Relaxed structures: BiSb2Te3

One point defect at a time was put into BiSb2Te3: Te vacancy (next to 3 Sb); Te vacancy (next to 3 Bi and 3 Sb). The perfect cell has 48 atoms. Its lattice was held, and the atoms relaxed.

A neutral Te vacancy (next to 3 Sb) in BiSb2Te3 (P-3m1), 48-atom cell, relaxed in r2SCAN+D3(BJ):
{"group": "P3m1", "cell": {"a": 8.682, "c": 24.363}, "sites": [["Bi", "1a", 0, 0, 0.1356], ["Bi", "1a", 0, 0, 0.867], ["Bi", "3d", 0.0001, 0.5, 0.8677], ["Bi", "3d", 0.5013, 0.0026, 0.1326], ["Sb", "1b", "1/3", "2/3", 0.3019], ["Sb", "1b", "1/3", "2/3", 0.5258], ["Sb", "1c", "2/3", "1/3", 0.469], ["Sb", "1c", "2/3", "1/3", 0.7022], ["Sb", "3d", 0.1638, 0.3276, 0.4664], ["Sb", "3d", 0.1667, 0.3333, 0.7027], ["Sb", "3d", 0.3148, 0.1574, 0.2975], ["Sb", "3d", 0.332, 0.166, 0.5302], ["Te", "1a", 0, 0, 0.6343], ["Te", "1b", "1/3", "2/3", 0.0629], ["Te", "1b", "1/3", "2/3", 0.7826], ["Te", "1c", "2/3", "1/3", 0.2238], ["Te", "1c", "2/3", "1/3", 0.9391], ["Te", "3d", 0.0005, 0.5002, 0.634], ["Te", "3d", 0.1663, 0.3326, 0.9389], ["Te", "3d", 0.1667, 0.3335, 0.218], ["Te", "3d", 0.331, 0.1655, 0.0621], ["Te", "3d", 0.3336, 0.1668, 0.7824], ["Te", "3d", 0.5022, 0.0043, 0.3643]]}

A neutral Te vacancy (next to 3 Sb) in BiSb2Te3 (P-3m1), 48-atom cell, relaxed in rVV10:
{"group": "P3m1", "cell": {"a": 8.893, "c": 24.312}, "sites": [["Bi", "1a", 0, 0, 0.1312], ["Bi", "1a", 0, 0, 0.8706], ["Bi", "3d", 0, 0.5, 0.8716], ["Bi", "3d", 0.501, 0.002, 0.1289], ["Sb", "1b", "1/3", "2/3", 0.3002], ["Sb", "1b", "1/3", "2/3", 0.5276], ["Sb", "1c", "2/3", "1/3", 0.4683], ["Sb", "1c", "2/3", "1/3", 0.703], ["Sb", "3d", 0.1647, 0.3295, 0.466], ["Sb", "3d", 0.1668, 0.3336, 0.7035], ["Sb", "3d", 0.3159, 0.158, 0.2969], ["Sb", "3d", 0.3317, 0.1658, 0.5304], ["Te", "1a", 0, 0, 0.6341], ["Te", "1b", "1/3", "2/3", 0.0575], ["Te", "1b", "1/3", "2/3", 0.7854], ["Te", "1c", "2/3", "1/3", 0.2214], ["Te", "1c", "2/3", "1/3", 0.9444], ["Te", "3d", 0.0005, 0.5003, 0.6337], ["Te", "3d", 0.1661, 0.3322, 0.944], ["Te", "3d", 0.1665, 0.3331, 0.2154], ["Te", "3d", 0.3315, 0.1658, 0.057], ["Te", "3d", 0.334, 0.167, 0.7851], ["Te", "3d", 0.5019, 0.0037, 0.3645]]}

A neutral Te vacancy (next to 3 Bi and 3 Sb) in BiSb2Te3 (P-3m1), 48-atom cell, relaxed in r2SCAN+D3(BJ):
47
Lattice="4.341 -7.5189 0 4.341 7.5189 0 0 0 24.3629" pbc="T T T"
Te 4.326 -5.004 1.453
Te 2.165 -1.233 1.468
Te 6.507 -1.23 1.45
Te 4.346 2.517 1.451
Bi 4.335 -7.499 3.205
Bi 2.166 -3.738 3.206
Bi 6.508 -3.746 3.181
Bi 4.337 0.02 3.203
Te 4.341 -2.488 5.276
Te 2.165 1.28 5.276
Te 6.506 1.275 5.28
Te 4.331 5.03 5.276
Sb 4.335 -4.99 7.225
Sb 2.165 -1.234 7.228
Sb 6.505 -1.228 7.225
Sb 4.335 2.53 7.225
Te 4.333 -7.494 8.898
Te 2.165 -3.737 8.902
Te 6.506 -3.737 8.896
Te 4.338 0.025 8.898
Sb 4.351 -2.46 11.476
Sb 2.166 1.284 11.457
Sb 6.508 1.273 11.47
Sb 4.321 5.06 11.477
Sb 4.339 -4.98 12.962
Sb 2.166 -1.218 12.966
Sb 6.506 -1.22 13.024
Sb 4.336 2.54 12.961
Te 6.505 3.751 15.438
Te 0.044 0.03 15.543
Te 4.283 0.031 15.541
Te 2.166 3.745 15.559
Sb 4.361 -2.479 17.037
Sb 4.307 5.041 17.046
Sb 6.503 1.247 17.178
Sb 2.157 0.809 17.57
Te 4.364 -5.035 19.084
Te 6.507 -1.25 19.061
Te 4.306 2.482 19.088
Bi 0.155 -0.046 20.968
Bi 4.212 -0.032 21.014
Bi 6.509 -3.758 21.147
Bi 6.505 3.754 21.177
Te 6.518 1.172 22.675
Te 4.326 -2.504 22.874
Te 2.162 1.244 22.861
Te 4.348 5.024 22.864

A neutral Te vacancy (next to 3 Bi and 3 Sb) in BiSb2Te3 (P-3m1), 48-atom cell, relaxed in rVV10:
47
Lattice="4.4467 -7.7019 0 4.4467 7.7019 0 0 0 24.3119" pbc="T T T"
Te 4.426 -5.135 1.329
Te 6.666 -1.263 1.327
Te 4.459 2.567 1.329
Te 2.219 -1.271 1.353
Bi 4.443 -7.692 3.114
Bi 2.219 -3.836 3.115
Bi 6.667 -3.85 3.073
Bi 4.442 0.01 3.113
Te 4.451 -2.558 5.204
Te 2.219 1.304 5.203
Te 6.666 1.296 5.208
Te 4.434 5.144 5.204
Sb 4.443 -5.124 7.196
Sb 2.22 -1.277 7.194
Sb 6.666 -1.271 7.192
Sb 4.443 2.578 7.196
Te 4.44 -7.687 8.89
Te 2.219 -3.84 8.893
Te 6.666 -3.838 8.887
Te 4.445 0.015 8.89
Sb 4.451 -2.53 11.429
Sb 2.219 1.31 11.413
Sb 6.666 1.292 11.432
Sb 4.433 5.172 11.429
Sb 4.445 -5.109 12.944
Sb 2.219 -1.252 12.949
Sb 4.439 2.593 12.944
Sb 6.665 -1.27 12.999
Te 2.218 -3.84 15.42
Te 0.037 0.033 15.495
Te 4.398 0.033 15.494
Te 2.219 3.838 15.533
Sb 4.464 -2.53 17.05
Sb 4.419 5.174 17.053
Sb 6.663 1.301 17.163
Sb 2.215 0.86 17.504
Te 4.464 -5.14 19.103
Te 6.665 -1.268 19.094
Te 4.418 2.561 19.103
Bi 0.116 -0.021 21.053
Bi 4.327 -0.018 21.064
Bi 6.664 -3.833 21.198
Bi 6.663 3.86 21.19
Te 6.666 1.235 22.787
Te 4.425 -2.553 22.936
Te 2.217 1.287 22.937
Te 4.458 5.152 22.934
